Relaxed structures: Pb2ZnO3

The amount of Tl in Pb2ZnO3 was varied, by putting it in place of one Pb atom (site 1 of 4) in cells of 24 and 12 atoms. In each cell the atoms and the lattice relaxed.

Tl substituting for Pb (site 1 of 4) in Pb2ZnO3 (P4mm), 12.5% Tl, spin-polarized, relaxed in rev-vdW-DF2 (VASP):
{"group": "I4mm", "cell": {"a": 5.67, "c": 25.941}, "sites": [["O", "8c", 0.2452, 0.2452, 0.4773], ["O", "8c", 0.2495, 0.2495, 0.6747], ["O", "8c", 0.2496, 0.2496, 0.8273], ["Pb", "2a", 0, 0, 0.222], ["Pb", "2a", 0, 0, 0.3774], ["Pb", "2a", 0, 0, 0.525], ["Pb", "2a", 0, 0, 0.7224], ["Pb", "2a", 0, 0, 0.8778], ["Pb", "4b", 0, 0.5, 0.129], ["Tl", "2a", 0, 0, 0.034], ["Zn", "4b", 0, 0.5, 0.315], ["Zn", "4b", 0, 0.5, 0.4682]]}

Tl substituting for Pb (site 1 of 4) in Pb2ZnO3 (P4mm), 25% Tl, relaxed in rev-vdW-DF2 (VASP):
12
Lattice="3.9981 0 0 0 3.9981 0 0 0 12.6958" pbc="T T T"
Tl 0 0 0.78
Pb 1.999 1.999 3.221
O 1.999 0 4.412
O 0 1.999 4.412
Pb 0 0 5.655
Zn 1.999 1.999 8.054
O 1.999 0 8.334
O 0 1.999 8.334
Pb 0 0 9.706
Zn 1.999 1.999 11.898
O 1.999 0 12.032
O 0 1.999 12.032
